Relaxed structures: Cs2TeBr6

In Cs2TeBr6, every Te atom was replaced by Se, Sn or Pt. Each began in the structure of Cs2TeBr6, and the atoms and the lattice relaxed within its symmetry.

Cs2TeBr6 (Fm-3m), relaxed in LDA (Quantum ESPRESSO):
{"group": "Fm-3m", "cell": {"a": 10.56}, "sites": [["Br", "24e", 0, 0, 0.2554], ["Cs", "8c", 0.25, 0.25, 0.25], ["Te", "4a", 0, 0, 0]]}

Cs2TeBr6 (Fm-3m), relaxed in mBEEF (VASP):
{"group": "Fm-3m", "cell": {"a": 11.266}, "sites": [["Br", "24e", 0, 0, 0.2412], ["Cs", "8c", 0.25, 0.25, 0.25], ["Te", "4a", 0, 0, 0]]}

Cs2SeBr6 (Fm-3m), relaxed in r2SCAN (VASP):
{"group": "Fm-3m", "cell": {"a": 10.875}, "sites": [["Br", "24e", 0, 0, 0.2388], ["Cs", "8c", 0.25, 0.25, 0.25], ["Se", "4a", 0, 0, 0]]}

Cs2SeBr6 (Fm-3m), relaxed in mBEEF (VASP):
{"group": "Fm-3m", "cell": {"a": 11.098}, "sites": [["Br", "24e", 0, 0, 0.2331], ["Cs", "8c", 0.25, 0.25, 0.25], ["Se", "4a", 0, 0, 0]]}

Cs2SnBr6 (Fm-3m), relaxed in mBEEF (VASP):
{"group": "Fm-3m", "cell": {"a": 11.183}, "sites": [["Br", "24e", 0, 0, 0.2352], ["Cs", "8c", 0.25, 0.25, 0.25], ["Sn", "4a", 0, 0, 0]]}

Cs2PtBr6 (Fm-3m), relaxed in LDA (Quantum ESPRESSO):
{"group": "Fm-3m", "cell": {"a": 10.277}, "sites": [["Br", "24e", 0, 0, 0.2397], ["Cs", "8c", 0.25, 0.25, 0.25], ["Pt", "4a", 0, 0, 0]]}

Cs2PtBr6 (Fm-3m), relaxed in mBEEF (VASP):
{"group": "Fm-3m", "cell": {"a": 11.017}, "sites": [["Br", "24e", 0, 0, 0.2251], ["Cs", "8c", 0.25, 0.25, 0.25], ["Pt", "4a", 0, 0, 0]]}
